Relaxed structures: BiSbSTe2

In BiSbSTe2, one S atom in 7 was replaced by N, Cl or Se. All runs used one cell of 35 atoms, in which the atoms and the lattice relaxed.

N substituting for S in BiSbSTe2 (R3m), 1 in 7, relaxed in PBE+D3(BJ) (VASP):
{"group": "R3", "cell": {"a": 10.993, "c": 29.171}, "sites": [["Bi", "3a", 0, 0, 0.6125], ["Bi", "9b", 0.0477, 0.2375, 0.277], ["Bi", "9b", 0.1422, 0.7127, 0.6079], ["N", "3a", 0, 0, 0.0201], ["S", "9b", 0.0501, 0.2388, 0.6675], ["S", "9b", 0.1376, 0.71, 0.0007], ["Sb", "3a", 0, 0, 0.3953], ["Sb", "9b", 0.0392, 0.2011, 0.052], ["Sb", "9b", 0.1463, 0.7227, 0.393], ["Te", "3a", 0, 0, 0.2126], ["Te", "3a", 0, 0, 0.7854], ["Te", "9b", 0.0372, 0.2382, 0.4501], ["Te", "9b", 0.0467, 0.2399, 0.8779], ["Te", "9b", 0.1405, 0.7109, 0.214], ["Te", "9b", 0.1414, 0.7135, 0.7847]]}

Cl substituting for S in BiSbSTe2 (R3m), 1 in 7, relaxed in PBE+D3(BJ) (VASP):
{"group": "R3", "cell": {"a": 11.247, "c": 28.635}, "sites": [["Bi", "3a", 0, 0, 0.3891], ["Bi", "9b", 0.0495, 0.8028, 0.0601], ["Bi", "9b", 0.1419, 0.4306, 0.3897], ["Cl", "3a", 0, 0, 0.9998], ["S", "9b", 0.0469, 0.811, 0.6648], ["S", "9b", 0.1445, 0.4302, 0.998], ["Sb", "3a", 0, 0, 0.6104], ["Sb", "9b", 0.0435, 0.8084, 0.276], ["Sb", "9b", 0.1351, 0.4186, 0.6058], ["Te", "3a", 0, 0, 0.2162], ["Te", "3a", 0, 0, 0.7861], ["Te", "9b", 0.048, 0.8092, 0.8821], ["Te", "9b", 0.0513, 0.8133, 0.4537], ["Te", "9b", 0.1422, 0.4279, 0.7871], ["Te", "9b", 0.1463, 0.4286, 0.2156]]}

Se substituting for S in BiSbSTe2 (R3m), 1 in 7, relaxed in PBE+D3(BJ) (VASP):
{"group": "R3", "cell": {"a": 11.114, "c": 29.189}, "sites": [["Bi", "3a", 0, 0, 0.3908], ["Bi", "9b", 0.0486, 0.8064, 0.0587], ["Bi", "9b", 0.1421, 0.4289, 0.3903], ["S", "9b", 0.0477, 0.8096, 0.6646], ["S", "9b", 0.1429, 0.4287, 0.998], ["Sb", "3a", 0, 0, 0.6086], ["Sb", "9b", 0.0464, 0.8087, 0.2757], ["Sb", "9b", 0.1398, 0.4246, 0.6077], ["Se", "3a", 0, 0, 0.9981], ["Te", "3a", 0, 0, 0.2163], ["Te", "3a", 0, 0, 0.7861], ["Te", "9b", 0.0478, 0.8094, 0.8824], ["Te", "9b", 0.052, 0.8138, 0.454], ["Te", "9b", 0.1426, 0.428, 0.7868], ["Te", "9b", 0.147, 0.4285, 0.2153]]}
